Crystal record: La3Ni2Si3 (Cmcm)

The starting structure is a calculated one from the Alexandria database (agm005575351).

r2SCAN: meta-GGA DFT (our DFT code), gave the structure
HSE06: hybrid DFT (our DFT code), at the r2SCAN geometry
PBEsol: plane-wave DFT (our DFT code), relaxed for itself
MACE-MPA-0: machine-learned potential, relaxed for itself

Computing times, on virtual CPUs of a shared AMD EPYC server
Method | k-points | One run
r2SCAN (our DFT code) | 8×8×2 | 2.5 min on 1 CPU
r2SCAN (VASP) | 8×8×2 | not given
PBEsol (our DFT code) | 8×8×2 | 90 s on 1 CPU
r2SCAN+rVV10 (our DFT code) | 8×8×2 | 43 s on 2 CPUs
HSE06 (our DFT code) | 8×8×2 | 91 s on 8 CPUs
MACE-MPA-0 | n/a | under 1 s on 1 CPU
One run is the wall time to compute the 16-atom cell from scratch, at fixed geometry with those k-points, plus any analysis of its bands, orbitals and charges, which differs between methods.

The properties listed below are for a state with no moment on Ni. HSE06 tends to make a metal's bands too wide and its moments too large, so a GGA is often nearer to measurement. The density of states is a broadened average over interpolated bands, and can be 20% or more from the value at the Fermi level itself.

data_La3Ni2Si3
_symmetry_space_group_name_H-M 'Cmcm'
_symmetry_Int_Tables_number 63
_cell_length_a 4.133
_cell_length_b 11.025
_cell_length_c 15.397
_cell_angle_alpha 90
_cell_angle_beta 90
_cell_angle_gamma 90
loop_
_atom_site_label
_atom_site_fract_x
_atom_site_fract_y
_atom_site_fract_z
Si1 0 0.2333 0.25
Si2 0 0.0786 0.5539
Ni1 0 0.3622 0.1203
La1 0 0.0633 0.75
La2 0 0.6478 0.0933

At 0 K, PBEsol finds no imaginary vibration at the zone centre.

Property | r2SCAN | HSE06 | PBEsol | MACE-MPA-0
Formation energy (eV/atom) | −0.748 | n/a | −0.730 | −0.720
Volume per atom (Å³) | 21.92 | n/a | 21.06 | 22.02
Bulk modulus (GPa) | n/a | n/a | 83 | 62
Density of states within 0.4 eV of E_F (states/eV per atom) | 0.62 | 0.45 | 0.73 | n/a
Shear modulus (GPa) | n/a | n/a | 36 | 28
Debye temperature from elasticity (K) | n/a | n/a | 294 | 258
Highest phonon at Γ (cm⁻¹) | n/a | n/a | 403 | 348

It has no band gap in r2SCAN. It has none in HSE06 either.